Relaxed structures: ScGe2SbS5

Biaxial strain was applied to a sheet of ScGe2SbS5 in its plane. Positive strain is tensile. Only the atoms relaxed in the strained cells.

A sheet of ScGe2SbS5, relaxed in PBE (GPAW):
9
Lattice="3.833 0 0 -1.9165 3.3195 0 0 0 25.543" pbc="T T F"
S 0 2.213 6.532
Sb 0 0 7.989
S 1.916 1.106 9.871
Ge 0 2.213 11.405
S 0 0 13.006
Ge 1.916 1.106 14.554
S 0 2.213 16.159
Sc 0 0 17.855
S 1.916 1.106 19.007

A sheet of ScGe2SbS5, +0.5% biaxial strain in its plane, relaxed in PBE (GPAW):
9
Lattice="3.8521 0 0 -1.926 3.336 0 0 0 25.543" pbc="T T F"
S 0 2.224 6.559
Sb 0 0 8.007
S 1.926 1.112 9.882
Ge 0 2.224 11.411
S 0 0 13.006
Ge 1.926 1.112 14.548
S 0 2.224 16.148
Sc 0 0 17.839
S 1.926 1.112 18.98

A sheet of ScGe2SbS5, +1% biaxial strain in its plane, relaxed in PBE (GPAW):
9
Lattice="3.8712 0 0 -1.9356 3.3526 0 0 0 25.543" pbc="T T F"
S 0 2.235 6.586
Sb 0 0 8.024
S 1.936 1.118 9.892
Ge 0 2.235 11.416
S 0 0 13.006
Ge 1.936 1.118 14.542
S 0 2.235 16.137
Sc 0 0 17.823
S 1.936 1.118 18.952

A sheet of ScGe2SbS5, +1.5% biaxial strain in its plane, relaxed in PBE (GPAW):
9
Lattice="3.8904 0 0 -1.9452 3.3692 0 0 0 25.543" pbc="T T F"
S 0 2.246 6.615
Sb 0 0 8.043
S 1.945 1.123 9.904
Ge 0 2.246 11.421
S 0 0 13.005
Ge 1.945 1.123 14.535
S 0 2.246 16.125
Sc 0 0 17.807
S 1.945 1.123 18.923
